Relaxed structures: Hf2ZrAlC4

In Hf2ZrAlC4, every Zr atom was replaced by Ti, Nb or Ta. Each began in the structure of Hf2ZrAlC4, and the atoms and the lattice relaxed within its symmetry.

Hf2ZrAlC4 (Pmmm), relaxed in vdW-DF2 (VASP):
{"group": "Pmmm", "cell": {"a": 3.313, "b": 4.716, "c": 6.561}, "sites": [["Al", "1f", 0.5, 0.5, 0], ["C", "1b", 0.5, 0, 0], ["C", "1d", 0.5, 0, 0.5], ["C", "2r", 0, 0.5, 0.242], ["Hf", "2q", 0, 0, 0.2433], ["Zr", "1h", 0.5, 0.5, 0.5]]}

Hf2ZrAlC4 (Pmmm), relaxed in AM05 (VASP):
{"group": "Pmmm", "cell": {"a": 3.232, "b": 4.583, "c": 6.389}, "sites": [["Al", "1f", 0.5, 0.5, 0], ["C", "1b", 0.5, 0, 0], ["C", "1d", 0.5, 0, 0.5], ["C", "2r", 0, 0.5, 0.2426], ["Hf", "2q", 0, 0, 0.244], ["Zr", "1h", 0.5, 0.5, 0.5]]}

Hf2ZrAlC4 (Pmmm), relaxed in r2SCAN+SOC (our DFT code):
{"group": "Pmmm", "cell": {"a": 3.252, "b": 4.622, "c": 6.442}, "sites": [["Al", "1f", 0.5, 0.5, 0], ["C", "1b", 0.5, 0, 0], ["C", "1d", 0.5, 0, 0.5], ["C", "2r", 0, 0.5, 0.2425], ["Hf", "2q", 0, 0, 0.2434], ["Zr", "1h", 0.5, 0.5, 0.5]]}

Hf2ZrAlC4 (Pmmm), relaxed in HSE06 (our DFT code):
{"group": "Pmmm", "cell": {"a": 3.252, "b": 4.621, "c": 6.438}, "sites": [["Al", "1f", 0.5, 0.5, 0], ["C", "1b", 0.5, 0, 0], ["C", "1d", 0.5, 0, 0.5], ["C", "2r", 0, 0.5, 0.2446], ["Hf", "2q", 0, 0, 0.2437], ["Zr", "1h", 0.5, 0.5, 0.5]]}

Hf2ZrAlC4 (Pmmm), relaxed in vdW-DF-C09 (SIESTA):
{"group": "Pmmm", "cell": {"a": 3.248, "b": 4.601, "c": 6.425}, "sites": [["Al", "1f", 0.5, 0.5, 0], ["C", "1b", 0.5, 0, 0], ["C", "1d", 0.5, 0, 0.5], ["C", "2r", 0, 0.5, 0.2434], ["Hf", "2q", 0, 0, 0.2443], ["Zr", "1h", 0.5, 0.5, 0.5]]}

Hf2TiAlC4 (Pmmm), relaxed in r2SCAN (our DFT code):
{"group": "Pmmm", "cell": {"a": 3.196, "b": 4.454, "c": 6.412}, "sites": [["Al", "1f", 0.5, 0.5, 0], ["C", "1b", 0.5, 0, 0], ["C", "1d", 0.5, 0, 0.5], ["C", "2r", 0, 0.5, 0.2587], ["Hf", "2q", 0, 0, 0.2476], ["Ti", "1h", 0.5, 0.5, 0.5]]}

Hf2TiAlC4 (Pmmm), relaxed in vdW-DF2 (VASP):
{"group": "Pmmm", "cell": {"a": 3.261, "b": 4.54, "c": 6.537}, "sites": [["Al", "1f", 0.5, 0.5, 0], ["C", "1b", 0.5, 0, 0], ["C", "1d", 0.5, 0, 0.5], ["C", "2r", 0, 0.5, 0.258], ["Hf", "2q", 0, 0, 0.2478], ["Ti", "1h", 0.5, 0.5, 0.5]]}

Hf2TiAlC4 (Pmmm), relaxed in AM05 (VASP):
{"group": "Pmmm", "cell": {"a": 3.172, "b": 4.419, "c": 6.366}, "sites": [["Al", "1f", 0.5, 0.5, 0], ["C", "1b", 0.5, 0, 0], ["C", "1d", 0.5, 0, 0.5], ["C", "2r", 0, 0.5, 0.2596], ["Hf", "2q", 0, 0, 0.2481], ["Ti", "1h", 0.5, 0.5, 0.5]]}

Hf2TiAlC4 (Pmmm), relaxed in r2SCAN+SOC (our DFT code):
{"group": "Pmmm", "cell": {"a": 3.194, "b": 4.452, "c": 6.407}, "sites": [["Al", "1f", 0.5, 0.5, 0], ["C", "1b", 0.5, 0, 0], ["C", "1d", 0.5, 0, 0.5], ["C", "2r", 0, 0.5, 0.2586], ["Hf", "2q", 0, 0, 0.2476], ["Ti", "1h", 0.5, 0.5, 0.5]]}

Hf2TiAlC4 (Pmmm), relaxed in HSE06 (our DFT code):
{"group": "Pmmm", "cell": {"a": 3.193, "b": 4.451, "c": 6.406}, "sites": [["Al", "1f", 0.5, 0.5, 0], ["C", "1b", 0.5, 0, 0], ["C", "1d", 0.5, 0, 0.5], ["C", "2r", 0, 0.5, 0.261], ["Hf", "2q", 0, 0, 0.2478], ["Ti", "1h", 0.5, 0.5, 0.5]]}

Hf2TiAlC4 (Pmmm), relaxed in vdW-DF-C09 (SIESTA):
{"group": "Pmmm", "cell": {"a": 3.188, "b": 4.445, "c": 6.395}, "sites": [["Al", "1f", 0.5, 0.5, 0], ["C", "1b", 0.5, 0, 0], ["C", "1d", 0.5, 0, 0.5], ["C", "2r", 0, 0.5, 0.2598], ["Hf", "2q", 0, 0, 0.2483], ["Ti", "1h", 0.5, 0.5, 0.5]]}

Hf2NbAlC4 (Pmmm), relaxed in r2SCAN+SOC (our DFT code):
{"group": "Pmmm", "cell": {"a": 3.214, "b": 4.486, "c": 6.426}, "sites": [["Al", "1f", 0.5, 0.5, 0], ["C", "1b", 0.5, 0, 0], ["C", "1d", 0.5, 0, 0.5], ["C", "2r", 0, 0.5, 0.2546], ["Hf", "2q", 0, 0, 0.2455], ["Nb", "1h", 0.5, 0.5, 0.5]]}

Hf2NbAlC4 (Pmmm), relaxed in HSE06 (our DFT code):
{"group": "Pmmm", "cell": {"a": 3.211, "b": 4.475, "c": 6.426}, "sites": [["Al", "1f", 0.5, 0.5, 0], ["C", "1b", 0.5, 0, 0], ["C", "1d", 0.5, 0, 0.5], ["C", "2r", 0, 0.5, 0.2573], ["Hf", "2q", 0, 0, 0.2454], ["Nb", "1h", 0.5, 0.5, 0.5]]}

Hf2TaAlC4 (Pmmm), relaxed in r2SCAN+SOC (our DFT code):
{"group": "Pmmm", "cell": {"a": 3.209, "b": 4.478, "c": 6.427}, "sites": [["Al", "1f", 0.5, 0.5, 0], ["C", "1b", 0.5, 0, 0], ["C", "1d", 0.5, 0, 0.5], ["C", "2r", 0, 0.5, 0.2568], ["Hf", "2q", 0, 0, 0.2454], ["Ta", "1h", 0.5, 0.5, 0.5]]}

Hf2TaAlC4 (Pmmm), relaxed in HSE06 (our DFT code):
{"group": "Pmmm", "cell": {"a": 3.209, "b": 4.474, "c": 6.43}, "sites": [["Al", "1f", 0.5, 0.5, 0], ["C", "1b", 0.5, 0, 0], ["C", "1d", 0.5, 0, 0.5], ["C", "2r", 0, 0.5, 0.2583], ["Hf", "2q", 0, 0, 0.2451], ["Ta", "1h", 0.5, 0.5, 0.5]]}

Hf2NbAlC4 (Pmmm), held on the lattice of Hf2ZrAlC4, relaxed in r2SCAN (our DFT code):
{"group": "Pmmm", "cell": {"a": 3.254, "b": 4.625, "c": 6.446}, "sites": [["Al", "1f", 0.5, 0.5, 0], ["C", "1b", 0.5, 0, 0], ["C", "1d", 0.5, 0, 0.5], ["C", "2r", 0, 0.5, 0.2552], ["Hf", "2q", 0, 0, 0.2459], ["Nb", "1h", 0.5, 0.5, 0.5]]}

Hf2NbAlC4 (Pmmm), held on the lattice of Hf2ZrAlC4, relaxed in r2SCAN+SOC (our DFT code):
{"group": "Pmmm", "cell": {"a": 3.252, "b": 4.622, "c": 6.442}, "sites": [["Al", "1f", 0.5, 0.5, 0], ["C", "1b", 0.5, 0, 0], ["C", "1d", 0.5, 0, 0.5], ["C", "2r", 0, 0.5, 0.255], ["Hf", "2q", 0, 0, 0.2459], ["Nb", "1h", 0.5, 0.5, 0.5]]}

Hf2NbAlC4 (Pmmm), held on the lattice of Hf2ZrAlC4, relaxed in HSE06 (our DFT code):
{"group": "Pmmm", "cell": {"a": 3.252, "b": 4.621, "c": 6.438}, "sites": [["Al", "1f", 0.5, 0.5, 0], ["C", "1b", 0.5, 0, 0], ["C", "1d", 0.5, 0, 0.5], ["C", "2r", 0, 0.5, 0.2576], ["Hf", "2q", 0, 0, 0.2459], ["Nb", "1h", 0.5, 0.5, 0.5]]}
